Trigonal Ag3ZnAl6 from first principles

The starting structure is a calculated one from the Alexandria database (agm006026877).

PBEsol: plane-wave DFT, gave the structure
HSE06: hybrid DFT, at the PBEsol geometry
PET-OMAD-S: machine-learned potential, relaxed for itself
r2SCAN: meta-GGA DFT, relaxed for itself

Computing times, on virtual CPUs of a shared AMD EPYC server
Method | k-points | One run
PBEsol | 12×12×2 | 26 s on 1 CPU
r2SCAN | 12×12×2 | 29 s on 1 CPU
HSE06 | 11×11×2 | 78 s on 6 CPUs
HSE03 | 11×11×2 | 62 s on 6 CPUs
PET-OMAD-S | n/a | under 1 s on 1 CPU
One run is the wall time to compute the 10-atom cell from scratch, at fixed geometry with those k-points, plus any analysis of its bands, orbitals and charges, which differs between methods.

PBEsol: This metal's shear constants change too much with the k-mesh or smearing to give. HSE06 tends to make a metal's bands too wide and its moments too large, so a GGA is often nearer to measurement. The density of states is a broadened average over interpolated bands, and can be 20% or more from the value at the Fermi level itself.

The crystal is trigonal (P-3m1). Its primitive cell in extended XYZ format, in Å:
10
Lattice="1.4654 -2.5382 0 1.4654 2.5382 0 0 0 21.6708" pbc="T T T"
Al 1.465 -0.846 2.165
Al 1.465 0.846 19.506
Al 1.465 -0.846 8.72
Al 1.465 0.846 12.951
Al 1.465 -0.846 17.318
Al 1.465 0.846 4.352
Zn 0 0 10.835
Ag 0 0 0
Ag 0 0 6.521
Ag 0 0 15.15

Formation energy (eV/atom): PBEsol gives −0.035, PET-OMAD-S gives −0.041, r2SCAN gives 0.006
Volume per atom (Å³): PBEsol gives 16.12, PET-OMAD-S gives 16.04, r2SCAN gives 16.22
Density of states at E_F (states/eV per atom): PBEsol gives 0.31, HSE06 gives 0.23, r2SCAN gives 0.28
Highest phonon at Γ (cm⁻¹): PBEsol gives 351, PET-OMAD-S gives 348, r2SCAN gives 357

It has no band gap in PBEsol. It has none in HSE06 or HSE03 either.

At 0 K, PBEsol finds it unstable against strain.